Computed properties of Zr8Si3Ge (P422)

This crystal was built from Zr2Si (I4/mcm) by replacing 25% of the Si by Ge in an ordered pattern.

We optimised the atoms and lattice with plane-wave r2SCAN in our DFT code, keeping the symmetry. For comparison we relaxed it with PBEsol (our DFT code), the machine-learned potential MACE-MPA-0 and TM (VASP).

Computing times, on virtual CPUs of a shared AMD EPYC server
Method | k-points | One run
r2SCAN (our DFT code) | 6×5×5 | 76 s on 1 CPU
PBEsol (our DFT code) | 6×5×5 | 40 s on 1 CPU
TM (VASP) | 6×5×5 | not given
MACE-MPA-0 | n/a | under 1 s on 1 CPU
One run is the wall time to compute the 12-atom cell from scratch, at fixed geometry with those k-points, plus any analysis of its bands, orbitals and charges, which differs between methods.

TM is Tao and Mo's meta-GGA, which comes from an expansion of the density matrix. The density of states is a broadened average over interpolated bands, and can be 20% or more from the value at the Fermi level itself.

Property | Method and value
Formation energy (eV/atom) | r2SCAN gives −0.832, PBEsol gives −0.837, MACE-MPA-0 gives −0.768, TM gives −0.899
Volume per atom (Å³) | r2SCAN gives 19.56, PBEsol gives 19.00, MACE-MPA-0 gives 19.55, TM gives 19.26
Bulk modulus (GPa) | PBEsol gives 133, MACE-MPA-0 gives 120
Density of states within 0.4 eV of E_F (states/eV per atom) | r2SCAN gives 0.50, PBEsol gives 0.58, TM gives 0.56
Shear modulus (GPa) | PBEsol gives 91, MACE-MPA-0 gives 77
Debye temperature from elasticity (K) | PBEsol gives 464, MACE-MPA-0 gives 428

It has no band gap in r2SCAN, and the states at the Fermi level are mainly Zr d.

At 0 K, r2SCAN finds no imaginary vibration at the zone centre.

Tetragonal, P422 (No. 89), with a = 6.645 Å, c = 5.317 Å
Ge 1a (0, 0, 0)
Si 1d (1/2, 1/2, 1/2), 1b (0, 0, 1/2), 1c (1/2, 1/2, 0)
Zr 8p (0.158, 0.344, 0.252)